Crystal record: Mg3Be4S3Te4 (R3m)

Mg3Be4S3Te4 was derived from Cd3Zn4S3Te4 (R3m; itself made from ZnTe by substitution) by replacing Cd by Hg, then replacing Zn by Be, then replacing Hg by Mg.

How was it computed?
Structure relaxed by r2SCAN in the program VASP. Also run on that structure: the hybrid HSE06 (VASP). Relaxed separately: PBEsol (VASP).

Computing times, on virtual CPUs of a shared Intel Xeon server
Method | k-points | One run
r2SCAN (VASP) | 10×10×10 | 4.9 min on 12 CPUs
PBEsol (VASP) | 10×10×10 | 2.9 min on 8 CPUs
HSE06 (VASP) | 5×5×5 | 27 min on 16 CPUs
One run is the wall time to compute the 14-atom cell from scratch, at fixed geometry with those k-points, plus any analysis of its bands, orbitals and charges, which differs between methods.

Spin-orbit coupling is left out of the properties listed below, though the crystal holds Te. The formation energy's elemental references include the S8 molecule.

Where are the atoms?
The crystal is trigonal (R3m). Its primitive cell in POSCAR format:
Mg3Be4S3Te4
1.0
1.9943 3.4543 0
-1.9943 3.4543 0
0 -2.3029 23.3655
S Be Mg Te
3 4 3 4
Direct
0.9691 0.9691 0.9072
0.5417 0.5417 0.6252
0.6739 0.6739 0.0216
0.6443 0.6443 0.933
0.9394 0.9394 0.8181
0.0618 0.0618 0.1855
0.3488 0.3488 0.0464
0.2205 0.2205 0.6616
0.5071 0.5071 0.5214
0.7821 0.7821 0.3464
0.2601 0.2601 0.7804
0.8212 0.8212 0.4637
0.0964 0.0964 0.2892
0.3834 0.3834 0.1503

What does the calculation predict?
Property | Method and value
Band gap (eV) | r2SCAN gives 1.56, HSE06 gives 1.93, PBEsol gives 0.87
Formation energy (eV/atom) | r2SCAN gives −0.826, PBEsol gives −0.665
Volume per atom (Å³) | r2SCAN gives 23.00, PBEsol gives 22.55
Harmonic-mean hole mass (m_e) | r2SCAN gives 0.49, PBEsol gives 0.45

In r2SCAN the gap is nearly direct; the valence edge is mainly Te p.

What is known of its stability?
At 0 K, the machine-learned potential PET-OMat-S finds no imaginary vibration in a supercell of 56 atoms.